Relaxed structures: In5P3Sb2

In In5P3Sb2, every In atom was replaced by Al or Ga. Each began in the structure of In5P3Sb2, and the atoms and the lattice relaxed within its symmetry.

In5P3Sb2 (R3m), relaxed in r2SCAN (our DFT code):
{"group": "R3m", "cell": {"a": 4.356, "c": 53.614}, "sites": [["In", "3a", 0, 0, 0.0044], ["In", "3a", 0, 0, 0.2022], ["In", "3a", 0, 0, 0.4], ["In", "3a", 0, 0, 0.5975], ["In", "3a", 0, 0, 0.7952], ["P", "3a", 0, 0, 0.3521], ["P", "3a", 0, 0, 0.5499], ["P", "3a", 0, 0, 0.7476], ["Sb", "3a", 0, 0, 0.1494], ["Sb", "3a", 0, 0, 0.9517]]}

In5P3Sb2 (R3m), relaxed in PBEsol (VASP):
{"group": "R3m", "cell": {"a": 4.333, "c": 53.367}, "sites": [["In", "3a", 0, 0, 0.2049], ["In", "3a", 0, 0, 0.4026], ["In", "3a", 0, 0, 0.6], ["In", "3a", 0, 0, 0.7977], ["In", "3a", 0, 0, 0.9955], ["P", "3a", 0, 0, 0.2525], ["P", "3a", 0, 0, 0.4502], ["P", "3a", 0, 0, 0.648], ["Sb", "3a", 0, 0, 0.0482], ["Sb", "3a", 0, 0, 0.8505]]}

In5P3Sb2 (R3m), relaxed in optB88-vdW (CP2K):
{"group": "R3m", "cell": {"a": 4.421, "c": 54.368}, "sites": [["In", "3a", 0, 0, 0.205], ["In", "3a", 0, 0, 0.4025], ["In", "3a", 0, 0, 0.6], ["In", "3a", 0, 0, 0.7977], ["In", "3a", 0, 0, 0.9952], ["P", "3a", 0, 0, 0.2526], ["P", "3a", 0, 0, 0.4502], ["P", "3a", 0, 0, 0.6479], ["Sb", "3a", 0, 0, 0.0482], ["Sb", "3a", 0, 0, 0.8506]]}

Al5P3Sb2 (R3m), relaxed in r2SCAN (our DFT code):
{"group": "R3m", "cell": {"a": 4.063, "c": 50.052}, "sites": [["Al", "3a", 0, 0, 0.2052], ["Al", "3a", 0, 0, 0.4028], ["Al", "3a", 0, 0, 0.6001], ["Al", "3a", 0, 0, 0.7976], ["Al", "3a", 0, 0, 0.9951], ["P", "3a", 0, 0, 0.2526], ["P", "3a", 0, 0, 0.4502], ["P", "3a", 0, 0, 0.6476], ["Sb", "3a", 0, 0, 0.0482], ["Sb", "3a", 0, 0, 0.8506]]}

Al5P3Sb2 (R3m), relaxed in PBEsol (VASP):
{"group": "R3m", "cell": {"a": 4.056, "c": 49.99}, "sites": [["Al", "3a", 0, 0, 0.2054], ["Al", "3a", 0, 0, 0.4029], ["Al", "3a", 0, 0, 0.6001], ["Al", "3a", 0, 0, 0.7975], ["Al", "3a", 0, 0, 0.995], ["P", "3a", 0, 0, 0.2528], ["P", "3a", 0, 0, 0.4503], ["P", "3a", 0, 0, 0.6476], ["Sb", "3a", 0, 0, 0.048], ["Sb", "3a", 0, 0, 0.8505]]}

Al5P3Sb2 (R3m), relaxed in optB88-vdW (CP2K):
{"group": "R3m", "cell": {"a": 4.089, "c": 50.332}, "sites": [["Al", "3a", 0, 0, 0.2052], ["Al", "3a", 0, 0, 0.4027], ["Al", "3a", 0, 0, 0.6001], ["Al", "3a", 0, 0, 0.7976], ["Al", "3a", 0, 0, 0.9951], ["P", "3a", 0, 0, 0.2526], ["P", "3a", 0, 0, 0.4501], ["P", "3a", 0, 0, 0.6475], ["Sb", "3a", 0, 0, 0.0483], ["Sb", "3a", 0, 0, 0.8508]]}

Ga5P3Sb2 (R3m), relaxed in r2SCAN (our DFT code):
{"group": "R3m", "cell": {"a": 4.047, "c": 49.769}, "sites": [["Ga", "3a", 0, 0, 0.0045], ["Ga", "3a", 0, 0, 0.2023], ["Ga", "3a", 0, 0, 0.4], ["Ga", "3a", 0, 0, 0.5974], ["Ga", "3a", 0, 0, 0.7951], ["P", "3a", 0, 0, 0.3524], ["P", "3a", 0, 0, 0.5501], ["P", "3a", 0, 0, 0.7478], ["Sb", "3a", 0, 0, 0.1491], ["Sb", "3a", 0, 0, 0.9514]]}

Ga5P3Sb2 (R3m), relaxed in optB88-vdW (CP2K):
{"group": "R3m", "cell": {"a": 4.115, "c": 50.469}, "sites": [["Ga", "3a", 0, 0, 0.205], ["Ga", "3a", 0, 0, 0.4028], ["Ga", "3a", 0, 0, 0.5999], ["Ga", "3a", 0, 0, 0.7975], ["Ga", "3a", 0, 0, 0.9953], ["P", "3a", 0, 0, 0.2523], ["P", "3a", 0, 0, 0.45], ["P", "3a", 0, 0, 0.6477], ["Sb", "3a", 0, 0, 0.0487], ["Sb", "3a", 0, 0, 0.8509]]}

Ga5P3Sb2 (R3m), held on the lattice of In5P3Sb2, relaxed in r2SCAN (our DFT code):
{"group": "R3m", "cell": {"a": 4.356, "c": 53.606}, "sites": [["Ga", "3a", 0, 0, 0.2049], ["Ga", "3a", 0, 0, 0.4024], ["Ga", "3a", 0, 0, 0.6002], ["Ga", "3a", 0, 0, 0.7977], ["Ga", "3a", 0, 0, 0.9955], ["P", "3a", 0, 0, 0.2516], ["P", "3a", 0, 0, 0.4492], ["P", "3a", 0, 0, 0.6471], ["Sb", "3a", 0, 0, 0.0496], ["Sb", "3a", 0, 0, 0.8519]]}

Ga5P3Sb2 (R3m), held on the lattice of In5P3Sb2, relaxed in PBEsol (VASP):
{"group": "R3m", "cell": {"a": 4.333, "c": 53.367}, "sites": [["Ga", "3a", 0, 0, 0.2052], ["Ga", "3a", 0, 0, 0.4026], ["Ga", "3a", 0, 0, 0.6001], ["Ga", "3a", 0, 0, 0.7976], ["Ga", "3a", 0, 0, 0.9951], ["P", "3a", 0, 0, 0.2518], ["P", "3a", 0, 0, 0.4493], ["P", "3a", 0, 0, 0.6472], ["Sb", "3a", 0, 0, 0.0494], ["Sb", "3a", 0, 0, 0.8518]]}

Ga5P3Sb2 (R3m), held on the lattice of In5P3Sb2, relaxed in optB88-vdW (CP2K):
{"group": "R3m", "cell": {"a": 4.421, "c": 54.37}, "sites": [["Ga", "3a", 0, 0, 0.2057], ["Ga", "3a", 0, 0, 0.4027], ["Ga", "3a", 0, 0, 0.5999], ["Ga", "3a", 0, 0, 0.7976], ["Ga", "3a", 0, 0, 0.9947], ["P", "3a", 0, 0, 0.2519], ["P", "3a", 0, 0, 0.4493], ["P", "3a", 0, 0, 0.6467], ["Sb", "3a", 0, 0, 0.0493], ["Sb", "3a", 0, 0, 0.8521]]}
